Relaxed structures: Hf3ZrC2N2

The amount of O in Hf3ZrC2N2 was varied, by putting it in place of one N atom (next to 6 Hf) in cells of 32 and 16 atoms. In each cell the atoms and the lattice relaxed.

O substituting for N (next to 6 Hf) in Hf3ZrC2N2 (Pmm2), 12.5% O, relaxed in r2SCAN (VASP):
{"group": "Fmm2", "cell": {"a": 9.156, "b": 13.007, "c": 13.061}, "sites": [["C", "4a", 0, 0, 0.4969], ["C", "4a", 0, 0, 0.9984], ["C", "8c", 0, 0.2498, 0.9981], ["C", "16e", 0.249, 0.1245, 0.13], ["Hf", "8b", 0.25, 0.25, 0.2475], ["Hf", "8c", 0, 0.1251, 0.8781], ["Hf", "8c", 0, 0.1254, 0.6224], ["Hf", "8c", 0, 0.1275, 0.1201], ["Hf", "8c", 0, 0.128, 0.381], ["Hf", "8d", 0.2414, 0, 0.7472], ["N", "4a", 0, 0, 0.7517], ["N", "8c", 0, 0.2486, 0.2524], ["N", "16e", 0.2486, 0.1245, 0.3698], ["O", "4a", 0, 0, 0.2531], ["Zr", "8b", 0.25, 0.25, 0.0018], ["Zr", "8d", 0.2497, 0, 0.5018]]}

O substituting for N (next to 6 Hf) in Hf3ZrC2N2 (Pmm2), 12.5% O, relaxed in PBEsol (VASP):
{"group": "Fmm2", "cell": {"a": 9.104, "b": 12.935, "c": 12.971}, "sites": [["C", "4a", 0, 0, 0.4973], ["C", "4a", 0, 0, 0.9987], ["C", "8c", 0, 0.2498, 0.9984], ["C", "16e", 0.249, 0.1245, 0.1293], ["Hf", "8b", 0.25, 0.25, 0.248], ["Hf", "8c", 0, 0.125, 0.8774], ["Hf", "8c", 0, 0.1254, 0.623], ["Hf", "8c", 0, 0.1274, 0.1207], ["Hf", "8c", 0, 0.1279, 0.3804], ["Hf", "8d", 0.2419, 0, 0.7478], ["N", "4a", 0, 0, 0.7513], ["N", "8c", 0, 0.2486, 0.252], ["N", "16e", 0.2486, 0.1246, 0.3705], ["O", "4a", 0, 0, 0.2526], ["Zr", "8b", 0.25, 0.25, 0.0013], ["Zr", "8d", 0.2498, 0, 0.5014]]}

O substituting for N (next to 6 Hf) in Hf3ZrC2N2 (Pmm2), 25% O, relaxed in r2SCAN (VASP):
16
Lattice="-3.2526 -4.5786 0 -3.2526 4.5786 0 3.2526 0 -6.5381" pbc="T T T"
Hf -3.271 0 -6.464
Hf 0.018 0 -6.464
Zr -1.626 -2.29 -4.926
C -1.626 0 -4.878
C 1.626 0 -4.874
Zr -1.626 2.29 -4.926
Hf -3.23 0 -3.352
Hf -0.023 0 -3.352
N -3.253 -2.289 -3.194
N -3.253 2.289 -3.194
O -4.879 0 -1.679
N -1.626 0 -1.658
Hf -1.626 -2.193 -1.599
Hf -1.626 2.193 -1.599
C -3.253 -2.289 -0.073
C -3.253 2.289 -0.073

O substituting for N (next to 6 Hf) in Hf3ZrC2N2 (Pmm2), 25% O, relaxed in PBEsol (VASP):
16
Lattice="-3.235 -4.5543 0 -3.235 4.5543 0 3.235 0 -6.4884" pbc="T T T"
Hf -3.251 0 -6.426
Hf 0.016 0 -6.426
Zr -1.617 -2.279 -4.882
Zr -1.617 2.279 -4.882
C -1.617 0 -4.846
C 1.617 0 -4.843
Hf -3.212 0 -3.315
Hf -0.023 0 -3.315
N -3.235 -2.277 -3.181
N -3.235 2.277 -3.181
O -4.852 0 -1.657
Hf -1.617 -2.187 -1.595
N -1.617 0 -1.641
Hf -1.617 2.187 -1.595
C -3.235 -2.277 -0.062
C -3.235 2.277 -0.062
